Relaxed structures: Ba

In pure Ba, a fraction x of the Ba atoms was replaced by Sr. Every composition used one cell of 4 atoms, and the atoms and the lattice relaxed.

Ba (Im-3m), relaxed in revPBE (SIESTA):
{"group": "Im-3m", "cell": {"a": 4.882}, "sites": [["Ba", "2a", 0, 0, 0]]}

Ba3Sr (Fm-3m), relaxed in revPBE (SIESTA):
{"group": "Fm-3m", "cell": {"a": 9.699}, "sites": [["Ba", "4b", 0, 0, 0.5], ["Ba", "8c", 0.25, 0.25, 0.25], ["Sr", "4a", 0, 0, 0]]}

BaSr (Pm-3m), relaxed in revPBE (SIESTA):
{"group": "Pm-3m", "cell": {"a": 4.818}, "sites": [["Ba", "1a", 0, 0, 0], ["Sr", "1b", 0.5, 0.5, 0.5]]}

BaSr3 (Fm-3m), relaxed in revPBE (SIESTA):
{"group": "Fm-3m", "cell": {"a": 9.556}, "sites": [["Ba", "4a", 0, 0, 0], ["Sr", "4b", 0, 0, 0.5], ["Sr", "8c", 0.25, 0.25, 0.25]]}

Sr (Im-3m), relaxed in revPBE (SIESTA):
{"group": "Im-3m", "cell": {"a": 4.73}, "sites": [["Sr", "2a", 0, 0, 0]]}
